Relaxed structures: MoCoNi2

The outermost plane of Co on both faces of a (001) film of MoCoNi2 was replaced by Ag, Ir or Pt. The film has 16 atoms in its cell. They relaxed, at the in-plane lattice that an earlier step gave it.

A (001) film of MoCoNi2, about 8 Å thick ({0001} on the underlying hexagonal axes), relaxed in PBEsol:
16
Lattice="5.0568 0 0 -2.4215 4.3159 0 0 0 19.2224" pbc="T T F"
Ni -0.005 1.411 6.543
Ni -1.22 3.576 6.543
Co 2.513 1.41 6.578
Mo 1.288 3.56 6.595
Mo 1.322 0.742 8.517
Ni 3.842 0.749 8.594
Co 0.085 2.885 8.587
Ni 2.642 2.888 8.594
Ni -0.006 1.428 10.628
Co 2.55 1.431 10.635
Ni -1.206 3.567 10.628
Mo 1.313 3.574 10.706
Mo 1.347 0.756 12.628
Co 0.123 2.906 12.644
Ni 3.856 0.739 12.68
Ni 2.64 2.905 12.68

A (001) film of MoCoNi2, about 8 Å thick ({0001} on the underlying hexagonal axes), with Ag for the outermost Co, relaxed in PBEsol:
16
Lattice="5.0568 0 0 -2.4215 4.3159 0 0 0 19.138" pbc="T T F"
Ag 2.432 1.364 5.628
Ni -0.071 1.404 6.496
Ni -1.26 3.523 6.496
Mo 1.285 3.558 6.6
Mo 1.318 0.739 8.43
Co 0.084 2.884 8.539
Ni 3.806 0.723 8.591
Ni 2.6 2.871 8.591
Ni 0.035 1.445 10.547
Ni -1.17 3.593 10.547
Co 2.551 1.431 10.599
Mo 1.318 3.576 10.708
Mo 1.351 0.758 12.538
Ni 3.895 0.793 12.642
Ni 2.707 2.911 12.642
Ag 0.204 2.951 13.51

A (001) film of MoCoNi2, about 8 Å thick ({0001} on the underlying hexagonal axes), with Ir for the outermost Co, relaxed in PBEsol:
16
Lattice="5.0568 0 0 -2.4215 4.3159 0 0 0 19.138" pbc="T T F"
Ir 2.53 1.42 6.389
Ni 0.007 1.418 6.464
Ni -1.208 3.583 6.464
Mo 1.296 3.565 6.514
Mo 1.303 0.731 8.502
Ni 3.854 0.75 8.544
Co 0.099 2.893 8.546
Ni 2.648 2.898 8.544
Ni -0.013 1.418 10.594
Co 2.536 1.423 10.592
Ni -1.218 3.566 10.594
Mo 1.332 3.585 10.636
Mo 1.339 0.751 12.624
Ni 3.843 0.733 12.674
Ir 0.105 2.896 12.749
Ni 2.628 2.898 12.674

A (001) film of MoCoNi2, about 8 Å thick ({0001} on the underlying hexagonal axes), with Pt for the outermost Co, relaxed in PBEsol:
16
Lattice="5.0568 0 0 -2.4215 4.3159 0 0 0 19.138" pbc="T T F"
Pt 2.554 1.433 6.307
Ni 0.015 1.423 6.457
Ni -1.199 3.588 6.457
Mo 1.295 3.564 6.515
Mo 1.297 0.728 8.5
Co 0.104 2.895 8.549
Ni 3.844 0.735 8.552
Ni 2.63 2.898 8.552
Ni 0.005 1.418 10.586
Co 2.532 1.42 10.589
Ni -1.208 3.581 10.586
Mo 1.338 3.588 10.638
Mo 1.341 0.752 12.623
Ni 3.835 0.728 12.681
Ni 2.62 2.893 12.681
Pt 0.081 2.883 12.831
